Relaxed structures: Ca3YNP2

A uniaxial stress strained Ca3YNP2 along [001]. Positive strain is tensile. Indices refer to the conventional cell of the ordered crystal (Immm). On the tetragonal axes of the simpler crystal in which Ca and Y aren't told apart, [001] is of the type <001>. The atoms and the rest of the lattice relaxed, so that the only stress is the imposed one.

Ca3YNP2 (Immm), -1.5% uniaxial strain along [001], relaxed in r2SCAN (VASP):
{"group": "Immm", "cell": {"a": 4.574, "b": 4.61, "c": 14.645}, "sites": [["Ca", "2a", 0, 0, 0], ["Ca", "4j", 0, 0.5, 0.3282], ["N", "2b", 0, 0.5, 0.5], ["P", "4j", 0, 0.5, 0.1339], ["Y", "2c", 0, 0, 0.5]]}

Ca3YNP2 (Immm), -1.5% uniaxial strain along [001], relaxed in PBEsol (VASP):
{"group": "Immm", "cell": {"a": 4.531, "b": 4.578, "c": 14.484}, "sites": [["Ca", "2a", 0, 0, 0], ["Ca", "4j", 0, 0.5, 0.3283], ["N", "2b", 0, 0.5, 0.5], ["P", "4j", 0, 0.5, 0.1335], ["Y", "2c", 0, 0, 0.5]]}

Ca3YNP2 (Immm), -0.75% uniaxial strain along [001], relaxed in r2SCAN (VASP):
{"group": "Immm", "cell": {"a": 4.569, "b": 4.603, "c": 14.756}, "sites": [["Ca", "2a", 0, 0, 0], ["Ca", "4j", 0, 0.5, 0.3283], ["N", "2b", 0, 0.5, 0.5], ["P", "4j", 0, 0.5, 0.134], ["Y", "2c", 0, 0, 0.5]]}

Ca3YNP2 (Immm), -0.75% uniaxial strain along [001], relaxed in PBEsol (VASP):
{"group": "Immm", "cell": {"a": 4.525, "b": 4.571, "c": 14.594}, "sites": [["Ca", "2a", 0, 0, 0], ["Ca", "4j", 0, 0.5, 0.3284], ["N", "2b", 0, 0.5, 0.5], ["P", "4j", 0, 0.5, 0.1336], ["Y", "2c", 0, 0, 0.5]]}

Ca3YNP2 (Immm), +0.75% uniaxial strain along [001], relaxed in r2SCAN (VASP):
{"group": "Immm", "cell": {"a": 4.56, "b": 4.589, "c": 14.979}, "sites": [["Ca", "2a", 0, 0, 0], ["Ca", "4j", 0, 0.5, 0.3286], ["N", "2b", 0, 0.5, 0.5], ["P", "4j", 0, 0.5, 0.1342], ["Y", "2c", 0, 0, 0.5]]}

Ca3YNP2 (Immm), +0.75% uniaxial strain along [001], relaxed in PBEsol (VASP):
{"group": "Immm", "cell": {"a": 4.516, "b": 4.558, "c": 14.815}, "sites": [["Ca", "2a", 0, 0, 0], ["Ca", "4j", 0, 0.5, 0.3287], ["N", "2b", 0, 0.5, 0.5], ["P", "4j", 0, 0.5, 0.1338], ["Y", "2c", 0, 0, 0.5]]}

Ca3YNP2 (Immm), +1.5% uniaxial strain along [001], relaxed in r2SCAN (VASP):
{"group": "Immm", "cell": {"a": 4.555, "b": 4.583, "c": 15.091}, "sites": [["Ca", "2a", 0, 0, 0], ["Ca", "4j", 0, 0.5, 0.3288], ["N", "2b", 0, 0.5, 0.5], ["P", "4j", 0, 0.5, 0.1342], ["Y", "2c", 0, 0, 0.5]]}

Ca3YNP2 (Immm), +1.5% uniaxial strain along [001], relaxed in PBEsol (VASP):
{"group": "Immm", "cell": {"a": 4.511, "b": 4.552, "c": 14.925}, "sites": [["Ca", "2a", 0, 0, 0], ["Ca", "4j", 0, 0.5, 0.3289], ["N", "2b", 0, 0.5, 0.5], ["P", "4j", 0, 0.5, 0.1338], ["Y", "2c", 0, 0, 0.5]]}

Ca3YNP2 (Immm), +1.5% uniaxial strain along [001], other dimensions held, relaxed in r2SCAN (VASP):
{"group": "Immm", "cell": {"a": 4.565, "b": 4.596, "c": 15.091}, "sites": [["Ca", "2a", 0, 0, 0], ["Ca", "4j", 0, 0.5, 0.3288], ["N", "2b", 0, 0.5, 0.5], ["P", "4j", 0, 0.5, 0.1341], ["Y", "2c", 0, 0, 0.5]]}

Ca3YNP2 (Immm), +1.5% uniaxial strain along [001], other dimensions held, relaxed in PBEsol (VASP):
{"group": "Immm", "cell": {"a": 4.52, "b": 4.564, "c": 14.925}, "sites": [["Ca", "2a", 0, 0, 0], ["Ca", "4j", 0, 0.5, 0.3289], ["N", "2b", 0, 0.5, 0.5], ["P", "4j", 0, 0.5, 0.1337], ["Y", "2c", 0, 0, 0.5]]}
